Relaxed structures: CrAsBr

Sheets with different numbers of (0001) layers were taken from layered CrAsBr, stacked as in the bulk. Indices refer to the conventional cell of the ordered crystal (P3m1). Each sheet stands free in vacuum, and its atoms and in-plane lattice relaxed.

A sheet of CrAsBr (P3m1), 1 layer, spin-polarized, relaxed in rev-vdW-DF2 (VASP):
3
Lattice="3.6564 0 0 -1.8282 3.1665 0 0 0 15.7888" pbc="T T F"
Br 0 0 6.516
Cr 0 2.111 8.172
As 1.828 1.056 9.26

A sheet of CrAsBr (P3m1), 2 layers, spin-polarized, relaxed in rev-vdW-DF2 (VASP):
6
Lattice="3.6475 0 0 -1.8238 3.1588 0 0 0 21.5" pbc="T T F"
Br 0 0 6.49
Cr 0 2.106 8.141
As 1.824 1.053 9.253
Br 0 0 12.242
Cr 0 2.106 13.904
As 1.824 1.053 15.001

A sheet of CrAsBr (P3m1), 4 layers, spin-polarized, relaxed in rev-vdW-DF2 (VASP):
12
Lattice="3.6412 0 0 -1.8206 3.1533 0 0 0 32.9225" pbc="T T F"
Br 0 0 6.482
Cr 0 2.102 8.131
As 1.821 1.051 9.251
Br 0 0 12.209
Cr 0 2.102 13.863
As 1.821 1.051 14.986
Br 0 0 17.927
Cr 0 2.102 19.588
As 1.821 1.051 20.71
Br 0 0 23.668
Cr 0 2.102 25.338
As 1.821 1.051 26.443
